Relaxed structures: RuSi

One point defect at a time was put into RuSi: Si vacancy; Ru vacancy; B interstitial. The perfect cell has 32 atoms. Its lattice was held, and the atoms relaxed.

A neutral B interstitial in RuSi (Pm-3m), 32-atom cell, relaxed in PBEsol (GPAW):
{"group": "I4/mmm", "cell": {"a": 8.244, "c": 11.659}, "sites": [["B", "2b", 0, 0, 0.5], ["Ru", "8i", 0, 0.2503, 0], ["Ru", "8j", 0, 0.2576, 0.5], ["Ru", "16n", 0, 0.2533, 0.2483], ["Si", "4e", 0, 0, 0.119], ["Si", "4e", 0, 0, 0.3414], ["Si", "8g", 0, 0.5, 0.1236], ["Si", "16m", 0.25, 0.25, 0.3744]]}
